Hexagonal V2CO from first principles

V2CO was modelled from Cr2CO (P-6m2; itself made from MoN by substitution) by replacing Cr by V.

How was it computed?
Structure relaxed by PBE in the program GPAW. Relaxed separately: the machine-learned potential SevenNet-0.

Computing times, on virtual CPUs of a shared server
Method | k-points | One run
PBE (GPAW) | 17×17×8 | 2.3 min on 2 CPUs
MS2 (VASP) | 17×17×8 | not given
SevenNet-0 | n/a | under 1 s on 1 CPU
One run is the wall time to compute the 4-atom cell from scratch, at fixed geometry with those k-points, plus any analysis of its bands, orbitals and charges, which differs between methods.

The density of states is a broadened average over interpolated bands, and can be 20% or more from the value at the Fermi level itself. The formation energy's elemental references include diamond-cubic C. The Fermi velocity is from interpolated bands, which at times puts it 10 to 20% too low.

Where are the atoms?
Hexagonal, P-6m2 (No. 187), with a = 2.770 Å, c = 5.496 Å
C 1e (2/3, 1/3, 0)
O 1d (1/3, 2/3, 1/2)
V 2g (0, 0, 0.240)

What does the calculation predict?
Property | PBE | SevenNet-0
Formation energy (eV/atom) | −1.079 | n/a
Volume per atom (Å³) | 9.13 | 10.41
Density of states at E_F (states/eV per atom) | 0.41 | n/a
Mean Fermi velocity (10⁵ m/s) | 2.5 | n/a

It has no band gap in PBE, and the states at the Fermi level are mainly V d.

What is known of its stability?
At 0 K, SevenNet-0 finds it unstable against strain.